Computed properties of Mg5Hg2Se7 (R3m)

Mg5Hg2Se7 was built from Cd5Hg2Te7 (R3m; itself made from CdTe by substitution) by replacing Te by Se, then replacing Cd by Mg.

The geometry is from HSE06 (VASP, 450 eV cutoff) under symmetry constraints. Values from r2SCAN (VASP) and the machine-learned potential PET-OMat-S follow a separate relaxation.

Computing times, on virtual CPUs of a shared Intel Xeon server
Method | k-points | One run
HSE06 (VASP) | 3×3×3 | 6.4 min on 16 CPUs
r2SCAN (VASP) | 7×7×7 | 4.9 min on 8 CPUs
TASK (VASP) | 7×7×7 | 8.6 min on 6 CPUs
PET-OMat-S | n/a | under 1 s on 1 CPU
One run is the wall time to compute the 14-atom cell from scratch, at fixed geometry with those k-points, plus any analysis of its bands, orbitals and charges, which differs between methods. Semilocal runs correct the energies, forces and stresses of HSE06 (VASP) for a coarse k-mesh, and a single run's time leaves them out.

Spin-orbit coupling is left out of the properties listed below, though the crystal holds Hg. The HSE06 k-mesh is coarse, which can put its gap about 0.1 eV off.

Band gap (eV): HSE06 gives 1.49, r2SCAN gives 0.99
Formation energy (eV/atom): HSE06 gives −1.093, r2SCAN gives −1.109, PET-OMat-S gives −0.940
Volume per atom (Å³): HSE06 gives 27.19, r2SCAN gives 27.16, PET-OMat-S gives 28.03
Bulk modulus (GPa): PET-OMat-S gives 44

In HSE06 the gap is direct; the valence edge is mainly Se p; the conduction edge is mainly Hg s and Se s. All-electron LDA in the program FLEUR disagrees on the band gap, giving 0.44 eV. PBEsol in the program VASP disagrees on the band gap, giving 0.55 eV.

At 0 K, PET-OMat-S finds no imaginary vibration in a supercell of 56 atoms.

data_Mg5Hg2Se7
_symmetry_space_group_name_H-M 'R3m'
_symmetry_Int_Tables_number 160
_cell_length_a 4.261
_cell_length_b 4.261
_cell_length_c 72.636
_cell_angle_alpha 90
_cell_angle_beta 90
_cell_angle_gamma 120
loop_
_atom_site_label
_atom_site_fract_x
_atom_site_fract_y
_atom_site_fract_z
Mg1 0 0 0.7139
Mg2 0 0 0.1439
Mg3 0 0 0.8574
Mg4 0 0 0.5708
Mg5 0 0 0.2841
Se1 0 0 0.0365
Se2 0 0 0.7494
Se3 0 0 0.4664
Se4 0 0 0.1794
Se5 0 0 0.8928
Se6 0 0 0.6063
Se7 0 0 0.3196
Hg1 0 0 0.9998
Hg2 0 0 0.4297